Relaxed structures: FeWP2

The Fe and W atoms of FeWP2 were arranged in different patterns on the sites that they share. All patterns used one cell of 16 atoms with 8 of these sites, and the atoms and the lattice relaxed.

FeWP2 (P63/mmc), relaxed in r2SCAN (VASP):
{"group": "P6_3/mmc", "cell": {"a": 3.273, "c": 11.28}, "sites": [["Fe", "2a", 0, 0, 0], ["P", "4f", "1/3", "2/3", 0.1091], ["W", "2b", 0, 0, 0.25]]}

FeWP2 (P63/mmc), relaxed in PBEsol (GPAW):
{"group": "P6_3/mmc", "cell": {"a": 3.257, "c": 11.279}, "sites": [["Fe", "2a", 0, 0, 0], ["P", "4f", "1/3", "2/3", 0.6089], ["W", "2b", 0, 0, 0.25]]}

FeWP2 (P-6m2), unstable to distortion according to a learned potential, relaxed in PBEsol (GPAW):
{"group": "P-6m2", "cell": {"a": 3.237, "c": 22.823}, "sites": [["Fe", "2g", 0, 0, 0.1243], ["Fe", "2g", 0, 0, 0.236], ["P", "2h", "1/3", "2/3", 0.0699], ["P", "2h", "1/3", "2/3", 0.4306], ["P", "2i", "2/3", "1/3", 0.1793], ["P", "2i", "2/3", "1/3", 0.2893], ["W", "1a", 0, 0, 0], ["W", "1b", 0, 0, 0.5], ["W", "2g", 0, 0, 0.3602]]}
